Magnetic moments of CaCoSi2O6 (C2/c)

The starting structure is Materials Project mp-18894.

VASP relaxed the atoms and the lattice in PBE+U, with PBE PAW potentials (O, Si, Ca_pv, Co), a 520 eV cutoff, Gaussian smearing of 0.05 eV, U = 3.32 eV on Co d and 4×4×5 k-points along the computed cell's own vectors. r2SCAN was run once at that geometry, with no U, from the same starting spins. The spins are collinear and spin–orbit coupling is left out, so no moment has an orbital part. An atom's moment is the part within a sphere round it, so the atoms' moments needn't add up to the cell's. In a test, such moments on V to Ni lay typically 0.2 to 0.4 μB from measured ordered moments. In a test, a search of spin orders like the one below ended with antiparallel spins for three in four known antiferromagnets, and with parallel ones for seven in eight ferromagnets.

Computing times, on virtual CPUs of a shared server
Method | k-points | Work | Runs | Total CPU time
PBE+U (VASP) | 4×4×5 | 1 cell of 20 atoms, relaxed | 3 | 2.1 h
r2SCAN (VASP) | 4×4×5 | 1 cell of 20 atoms, fixed geometry | 1 | 67 min
A total includes any relaxation, mostly from another method's geometry, and further runs for band edges, spin states, other properties or references, whose cells and meshes can differ.

The PBE+U formation energy is against the pure elements, each relaxed by the same method but with no U on Co. It includes the fitted corrections of Wang et al. (2021) that the Materials Project uses: −0.687 eV for each O and −1.638 eV for each Co. In a test on known compounds, such values lay typically 0.05 eV per atom from measured enthalpies, and over 0.18 in one case of ten. It doesn't show whether the crystal is stable against other compounds.

The crystal is monoclinic (C2/c). Its 20-atom cell in extended XYZ format, in Å:
20
Lattice="4.9632 -4.5185 -0.015 4.9632 4.5185 -0.015 -1.4623 0 5.1211" pbc="T T T"
O 2.011 -0.151 5.11
O 5.722 -0.151 2.541
O 6.453 0.151 -0.019
O 2.742 0.151 2.55
O 3.122 -2.248 1.646
O 6.074 -2.248 0.885
O 5.342 2.248 3.445
O 2.39 2.248 4.206
O 0.213 0.808 3.305
O 7.52 0.808 4.347
O 0.944 -0.808 0.744
O 8.251 -0.808 1.786
Si 2.507 -0.837 1.184
Si 6.688 -0.837 1.346
Si 1.776 0.837 3.745
Si 5.957 0.837 3.907
Ca 3.866 -1.84 3.826
Ca 4.598 1.84 1.265
Co 4.598 -3.671 1.265
Co 3.866 3.671 3.826

Spin moments in μB, in the same order of atoms:
PBE+U: 0.00 0.00 0.00 0.00 0.03 0.03 0.03 0.03 0.05 0.05 0.05 0.05 0.01 0.01 0.01 0.01 0.00 0.00 2.76 2.76
r2SCAN: 0.00 0.00 0.00 0.00 0.04 0.04 0.04 0.04 0.06 0.06 0.06 0.06 0.01 0.01 0.01 0.01 0.00 0.00 2.72 2.72

Net spin moment of the 20-atom cell: PBE+U gives 6.00 μB, r2SCAN gives 6.00 μB
Formation energy: PBE+U gives −2.961 eV/atom
Volume: PBE+U gives 11.47 Å³ per atom

In PBE+U the state given has parallel spins, and a gap at the computed k-points. Its spins started with sizes of 4 μB on Co. The crystal was first relaxed from a start with parallel spins, and one other pattern of signs was then tried at that geometry. The first state is the one given. The other had antiparallel spins that cancel, and lay 126 meV per atom of Co above it. An order that wasn't tried may lie lower. The relaxation kept the symmetry of the atoms and their starting spins. Any distortions of under 0.02 Å were then averaged out.

The measured ordered moment of Co is 3.3 μB (quoted by Redhammer et al., 2008; one of 2 reports; it includes the orbital moment), while PBE+U gives 2.76 μB.